Trigonal In3Al3N2As4 from first principles

This crystal was derived from In3Al3N2P4 (P3m1; itself made from InP by substitution) by replacing P by As.

PBEsol: plane-wave DFT (VASP), gave the structure
MACE-MPA-0: machine-learned potential, relaxed for itself

Computing times, on virtual CPUs of a shared server
Method | k-points | One run
PBEsol (VASP) | 10×10×2 | 3.2 min on 2 CPUs
MACE-MPA-0 | n/a | under 1 s on 1 CPU
One run is the wall time to compute the 12-atom cell from scratch, at fixed geometry with those k-points, plus any analysis of its bands, orbitals and charges, which differs between methods.

A machine-learned potential finds that this structure, once disturbed, distorts and gains at least 110 meV per atom. The density of states is a broadened average over interpolated bands, and can be 20% or more from the value at the Fermi level itself.

Formation energy (eV/atom): PBEsol gives −0.144, MACE-MPA-0 gives −0.203
Volume per atom (Å³): PBEsol gives 20.85, MACE-MPA-0 gives 21.48
Bulk modulus (GPa): MACE-MPA-0 gives 73
Density of states within 0.4 eV of E_F (states/eV per atom): PBEsol gives 0.12

It has no band gap in PBEsol.

At 0 K, MACE-MPA-0 finds it unstable, with imaginary vibration in a supercell of 48 atoms (down to 108i cm⁻¹).

The crystal is trigonal (P3m1). Its primitive cell in fractional coordinates:
a, b, c = 3.856, 3.856, 19.432 Å; α, β, γ = 90°, 90°, 120°
N 0 0 0.2919
N 0 0 0.9525
Al 0.6667 0.3333 0.3114
Al 0 0 0.8558
Al 0.6667 0.3333 0.6807
As 0.6667 0.3333 0.1174
As 0 0 0.6341
As 0.6667 0.3333 0.438
As 0.6667 0.3333 0.8065
In 0 0 0.1803
In 0.6667 0.3333 0.9813
In 0 0 0.5002